Relaxed structures: Mg2AuGaSe4

Films of Mg2AuGaSe4 with (100) faces were cut to different thicknesses. Each has the bulk's composition, and bare surfaces. Indices refer to the conventional cell of the ordered crystal (I-42m). On the tetragonal axes of the simpler crystal in which Ga and Au aren't told apart, (100) is of the type {110}. The in-plane lattice was held at the bulk's, and all atoms relaxed.

The (100) surface of Mg2AuGaSe4 (I-42m), 5.9 Å film, relaxed in HSE06 (VASP):
16
Lattice="5.9562 0 0 0 11.4367 0 0 0 18.7844" pbc="T T F"
Se 1.633 1.476 6.171
Se 4.324 9.961 6.171
Ga 2.978 0 7.322
Mg 0.349 2.316 8.051
Mg 5.607 9.12 8.051
Au 2.978 5.718 9.042
Se 4.13 1.491 9.173
Se 1.826 9.946 9.173
Se 1.152 4.228 9.612
Se 4.804 7.209 9.612
Au 0 0 9.743
Mg 3.328 3.402 10.734
Mg 2.629 8.035 10.734
Ga 0 5.718 11.463
Se 4.611 4.242 12.613
Se 1.346 7.194 12.613

The (100) surface of Mg2AuGaSe4 (I-42m), 5.9 Å film, relaxed in PBEsol (GPAW):
16
Lattice="5.9378 0 0 0 11.4259 0 0 0 18.7844" pbc="T T F"
Se 1.627 1.474 6.145
Se 4.311 9.952 6.145
Ga 2.969 0 7.334
Mg 0.348 2.266 8.056
Mg 5.589 9.159 8.056
Au 2.969 5.713 9.062
Se 4.084 1.483 9.185
Se 1.853 9.943 9.185
Se 1.116 4.23 9.6
Se 4.822 7.196 9.6
Au 0 0 9.722
Mg 3.317 3.447 10.728
Mg 2.62 7.979 10.728
Ga 0 5.713 11.451
Se 4.596 4.239 12.639
Se 1.342 7.187 12.639

The (100) surface of Mg2AuGaSe4 (I-42m), 5.9 Å film, relaxed in r2SCAN (VASP):
16
Lattice="5.9588 0 0 0 11.3888 0 0 0 18.7844" pbc="T T F"
Se 1.638 1.476 6.161
Se 4.321 9.913 6.161
Ga 2.979 0 7.311
Mg 0.35 2.287 8.054
Mg 5.608 9.102 8.054
Au 2.979 5.694 9.076
Se 4.117 1.489 9.17
Se 1.841 9.9 9.17
Se 1.138 4.205 9.614
Se 4.821 7.184 9.614
Au 0 0 9.709
Mg 3.33 3.408 10.731
Mg 2.629 7.981 10.731
Ga 0 5.694 11.474
Se 4.617 4.219 12.624
Se 1.342 7.17 12.624

The (100) surface of Mg2AuGaSe4 (I-42m), 8.9 Å film, relaxed in HSE06 (VASP):
24
Lattice="5.9562 0 0 0 11.4367 0 0 0 21.7534" pbc="T T F"
Se 1.782 1.524 6.248
Se 4.174 9.913 6.248
Ga 2.978 0 7.534
Mg 0.25 2.162 7.978
Mg 5.706 9.275 7.978
Au 2.978 5.718 8.999
Se 4.285 1.324 9.281
Se 1.671 10.113 9.281
Se 1.205 4.173 9.442
Se 4.751 7.264 9.442
Au 0 0 10.877
Mg 2.978 2.821 10.877
Ga 0 5.718 10.877
Mg 2.978 8.615 10.877
Se 4.751 4.173 12.311
Se 1.205 7.264 12.311
Se 1.671 1.324 12.472
Se 4.285 10.113 12.472
Au 2.978 5.718 12.754
Mg 5.706 2.162 13.776
Mg 0.25 9.275 13.776
Ga 2.978 0 14.219
Se 4.174 1.524 15.505
Se 1.782 9.913 15.505

The (100) surface of Mg2AuGaSe4 (I-42m), 8.9 Å film, relaxed in PBEsol (GPAW):
24
Lattice="5.9378 0 0 0 11.4259 0 0 0 21.7534" pbc="T T F"
Se 1.776 1.515 6.255
Se 4.162 9.911 6.255
Ga 2.969 0 7.576
Mg 0.262 2.065 8.035
Mg 5.676 9.361 8.035
Au 2.969 5.713 9.071
Se 4.244 1.32 9.34
Se 1.694 10.106 9.34
Se 1.172 4.164 9.404
Se 4.766 7.262 9.404
Au 0 0 10.877
Mg 2.969 2.929 10.877
Ga 0 5.713 10.877
Mg 2.969 8.496 10.877
Se 4.766 4.164 12.35
Se 1.172 7.262 12.35
Se 1.694 1.32 12.413
Se 4.244 10.106 12.413
Au 2.969 5.713 12.682
Mg 5.676 2.065 13.718
Mg 0.262 9.361 13.718
Ga 2.969 0 14.177
Se 4.162 1.515 15.498
Se 1.776 9.911 15.498

The (100) surface of Mg2AuGaSe4 (I-42m), 8.9 Å film, relaxed in r2SCAN (VASP):
24
Lattice="5.9588 0 0 0 11.3888 0 0 0 21.7534" pbc="T T F"
Se 1.784 1.515 6.246
Se 4.175 9.874 6.246
Ga 2.979 0 7.54
Mg 0.245 2.152 7.972
Mg 5.714 9.237 7.972
Au 2.979 5.694 9.042
Se 4.283 1.326 9.283
Se 1.676 10.063 9.283
Se 1.197 4.148 9.435
Se 4.762 7.24 9.435
Au 0 0 10.877
Mg 2.979 2.824 10.877
Ga 0 5.694 10.877
Mg 2.979 8.565 10.877
Se 4.762 4.148 12.318
Se 1.197 7.24 12.318
Se 1.676 1.326 12.471
Se 4.283 10.063 12.471
Au 2.979 5.694 12.711
Mg 5.714 2.152 13.781
Mg 0.245 9.237 13.781
Ga 2.979 0 14.213
Se 4.175 1.515 15.508
Se 1.784 9.874 15.508

The (100) surface of Mg2AuGaSe4 (I-42m), 11.9 Å film, relaxed in HSE06 (VASP):
32
Lattice="5.9562 0 0 0 11.4367 0 0 0 24.7224" pbc="T T F"
Se 1.671 1.497 6.154
Se 4.285 9.94 6.154
Ga 2.978 0 7.327
Mg 0.331 2.168 8.04
Mg 5.625 9.269 8.04
Se 4.148 1.464 9.14
Au 2.978 5.718 9.098
Se 1.808 9.972 9.14
Se 1.168 4.194 9.529
Se 4.788 7.242 9.529
Au 0 0 10.025
Mg 2.993 2.914 10.929
Mg 2.963 8.523 10.929
Ga 0 5.718 11.064
Se 1.5 1.324 12.311
Se 4.456 10.113 12.311
Se 4.478 4.394 12.411
Se 1.478 7.042 12.411
Ga 2.978 0 13.659
Mg 0.015 2.804 13.793
Mg 5.941 8.632 13.793
Au 2.978 5.718 14.697
Se 4.146 1.524 15.194
Se 1.81 9.913 15.194
Au 0 0 15.624
Se 1.17 4.254 15.583
Se 4.786 7.183 15.583
Mg 3.309 3.55 16.683
Mg 2.647 7.887 16.683
Ga 0 5.718 17.395
Se 4.649 4.221 18.569
Se 1.307 7.215 18.569

The (100) surface of Mg2AuGaSe4 (I-42m), 11.9 Å film, relaxed in PBEsol (GPAW):
32
Lattice="5.9378 0 0 0 11.4259 0 0 0 24.7224" pbc="T T F"
Se 1.659 1.519 6.193
Se 4.279 9.907 6.193
Ga 2.969 0 7.353
Mg 0.407 2.027 8.194
Mg 5.531 9.399 8.194
Se 4.119 1.441 9.183
Au 2.969 5.713 9.238
Se 1.819 9.985 9.183
Se 1.114 4.208 9.56
Se 4.824 7.218 9.56
Au 0 0 10.193
Mg 2.99 2.978 10.914
Mg 2.947 8.448 10.914
Ga 0 5.713 11.161
Se 1.467 1.33 12.219
Se 4.471 10.096 12.219
Se 4.436 4.383 12.503
Se 1.502 7.042 12.503
Ga 2.969 0 13.562
Mg 0.022 2.735 13.808
Mg 5.916 8.691 13.808
Au 2.969 5.713 14.529
Se 4.083 1.505 15.163
Se 1.855 9.921 15.163
Au 0 0 15.484
Se 1.15 4.272 15.54
Se 4.788 7.154 15.54
Mg 3.376 3.686 16.529
Mg 2.562 7.74 16.529
Ga 0 5.713 17.37
Se 4.628 4.194 18.529
Se 1.31 7.232 18.529

The (100) surface of Mg2AuGaSe4 (I-42m), 11.9 Å film, relaxed in r2SCAN (VASP):
32
Lattice="5.9588 0 0 0 11.3888 0 0 0 24.7224" pbc="T T F"
Se 1.674 1.492 6.136
Se 4.285 9.896 6.136
Ga 2.979 0 7.311
Mg 0.337 2.145 8.035
Mg 5.622 9.244 8.035
Se 4.132 1.479 9.128
Au 2.979 5.694 9.143
Se 1.827 9.91 9.128
Se 1.156 4.174 9.529
Se 4.803 7.215 9.529
Au 0 0 9.928
Mg 2.99 2.92 10.937
Mg 2.969 8.469 10.937
Ga 0 5.694 11.08
Se 1.496 1.312 12.293
Se 4.462 10.076 12.293
Se 4.476 4.382 12.429
Se 1.483 7.007 12.429
Ga 2.979 0 13.642
Mg 0.01 2.774 13.786
Mg 5.948 8.615 13.786
Au 2.979 5.694 14.794
Se 4.136 1.52 15.193
Se 1.823 9.869 15.193
Au 0 0 15.58
Se 1.153 4.216 15.595
Se 4.806 7.173 15.595
Mg 3.316 3.55 16.687
Mg 2.643 7.839 16.687
Ga 0 5.694 17.411
Se 4.653 4.202 18.587
Se 1.305 7.187 18.587

The (100) surface of Mg2AuGaSe4 (I-42m), 14.8 Å film, relaxed in HSE06 (VASP):
40
Lattice="5.9562 0 0 0 11.4367 0 0 0 27.6914" pbc="T T F"
Se 1.672 1.486 6.15
Se 4.284 9.951 6.15
Ga 2.978 0 7.341
Mg 0.313 2.143 8.024
Mg 5.643 9.293 8.024
Se 4.147 1.447 9.149
Au 2.978 5.718 9.051
Se 1.809 9.99 9.149
Se 1.186 4.181 9.487
Se 4.77 7.256 9.487
Au 0 0 10.071
Mg 2.94 2.85 10.935
Mg 3.016 8.587 10.935
Ga 0 5.718 10.971
Se 4.555 4.3 12.311
Se 1.402 7.137 12.311
Se 1.538 1.31 12.394
Se 4.418 10.127 12.394
Ga 2.978 0 13.846
Mg 0 2.738 13.846
Au 2.978 5.718 13.846
Mg 0 8.699 13.846
Se 4.418 1.31 15.297
Se 1.538 10.127 15.297
Se 1.402 4.3 15.38
Se 4.555 7.137 15.38
Ga 0 5.718 16.721
Mg 3.016 2.85 16.757
Mg 2.94 8.587 16.757
Au 0 0 17.62
Se 4.77 4.181 18.205
Se 1.186 7.256 18.205
Se 1.809 1.447 18.542
Se 4.147 9.99 18.542
Au 2.978 5.718 18.64
Mg 5.643 2.143 19.667
Mg 0.313 9.293 19.667
Ga 2.978 0 20.35
Se 4.284 1.486 21.541
Se 1.672 9.951 21.541

The (100) surface of Mg2AuGaSe4 (I-42m), 14.8 Å film, relaxed in PBEsol (GPAW):
40
Lattice="5.9378 0 0 0 11.4259 0 0 0 27.6914" pbc="T T F"
Se 1.666 1.506 6.205
Se 4.272 9.92 6.205
Ga 2.969 0 7.394
Mg 0.372 1.996 8.179
Mg 5.566 9.43 8.179
Se 4.121 1.413 9.225
Au 2.969 5.713 9.154
Se 1.817 10.013 9.225
Se 1.148 4.181 9.49
Se 4.79 7.245 9.49
Au 0 0 10.281
Mg 2.916 2.901 10.939
Mg 3.022 8.525 10.939
Ga 0 5.713 11.012
Se 1.515 1.293 12.364
Se 4.53 4.29 12.359
Se 1.408 7.136 12.359
Se 4.423 10.133 12.364
Ga 2.969 0 13.846
Mg 0 2.713 13.846
Au 2.969 5.713 13.846
Mg 0 8.713 13.846
Se 4.423 1.293 15.328
Se 1.408 4.29 15.333
Se 4.53 7.136 15.333
Se 1.515 10.133 15.328
Ga 0 5.713 16.68
Mg 3.022 2.901 16.753
Mg 2.916 8.525 16.753
Au 0 0 17.41
Se 4.79 4.181 18.202
Se 1.148 7.245 18.202
Se 1.817 1.413 18.466
Au 2.969 5.713 18.537
Se 4.121 10.013 18.466
Mg 5.566 1.996 19.512
Mg 0.372 9.43 19.512
Ga 2.969 0 20.297
Se 4.272 1.506 21.486
Se 1.666 9.92 21.486

The (100) surface of Mg2AuGaSe4 (I-42m), 14.8 Å film, relaxed in r2SCAN (VASP):
40
Lattice="5.9588 0 0 0 11.3888 0 0 0 27.6914" pbc="T T F"
Se 1.676 1.485 6.14
Se 4.283 9.904 6.14
Ga 2.979 0 7.33
Mg 0.321 2.116 8.03
Mg 5.638 9.273 8.03
Se 4.131 1.461 9.142
Au 2.979 5.694 9.1
Se 1.827 9.928 9.142
Se 1.177 4.158 9.49
Se 4.782 7.231 9.49
Au 0 0 9.983
Mg 2.933 2.849 10.948
Mg 3.025 8.54 10.948
Ga 0 5.694 10.983
Se 4.559 4.276 12.323
Se 1.399 7.112 12.323
Se 1.536 1.295 12.389
Se 4.423 10.093 12.389
Ga 2.979 0 13.846
Mg 0 2.709 13.846
Au 2.979 5.694 13.846
Mg 0 8.679 13.846
Se 4.423 1.295 15.303
Se 1.536 10.093 15.303
Se 1.399 4.276 15.369
Se 4.559 7.112 15.369
Mg 3.025 2.849 16.744
Ga 0 5.694 16.709
Mg 2.933 8.54 16.744
Au 0 0 17.708
Se 4.782 4.158 18.201
Se 1.177 7.231 18.201
Se 1.827 1.461 18.549
Se 4.131 9.928 18.549
Au 2.979 5.694 18.591
Mg 5.638 2.116 19.662
Mg 0.321 9.273 19.662
Ga 2.979 0 20.361
Se 4.283 1.485 21.552
Se 1.676 9.904 21.552
